Crystal record: SrMg5Pd2 (Immm)

The starting structure is a calculated one from the Alexandria database (agm003480800).

How was it computed?
We optimised the atoms and lattice with plane-wave r2SCAN, keeping the symmetry. For comparison we relaxed it with the hybrid HSE06, PBEsol and the machine-learned potential SevenNet-0.

Computing times, on virtual CPUs of a shared AMD EPYC server
Method | k-points | One run
r2SCAN | 9×9×9 | 2 min on 1 CPU
PBEsol | 9×9×9 | 73 s on 1 CPU
r2SCAN+D3(BJ) | 9×9×9 | 62 s on 1 CPU
HSE06 | 7×7×7 | 39 s on 8 CPUs
SevenNet-0 | n/a | under 1 s on 1 CPU
One run is the wall time to compute the 8-atom cell from scratch, at fixed geometry with those k-points, plus any analysis of its bands, orbitals and charges, which differs between methods.

HSE06 tends to make a metal's bands too wide and its moments too large, so a GGA is often nearer to measurement. The density of states is a broadened average over interpolated bands, and can be 20% or more from the value at the Fermi level itself.

Where are the atoms?
Orthorhombic, Immm (No. 71), with a = 4.321 Å, b = 8.168 Å, c = 10.386 Å
Mg 2d (0, 1/2, 0), 8l (0, 0.184, 0.3354)
Sr 2a (0, 0, 0)
Pd 4j (1/2, 0, 0.2491)

What does the calculation predict?
Method | Formation energy (eV/atom) | Volume per atom (Å³) | Bulk modulus (GPa) | Density of states within 0.4 eV of E_F (states/eV per atom)
r2SCAN | −0.422 | 22.91 | n/a | 0.46
HSE06 | −0.489 | 23.21 | n/a | 0.41
PBEsol | −0.403 | 22.50 | 46 | 0.48
SevenNet-0 | −0.430 | 23.10 | 46 | n/a

It has no band gap in r2SCAN. It has none in HSE06 either.

What is known of its stability?
At 0 K, r2SCAN finds no imaginary vibration at the zone centre.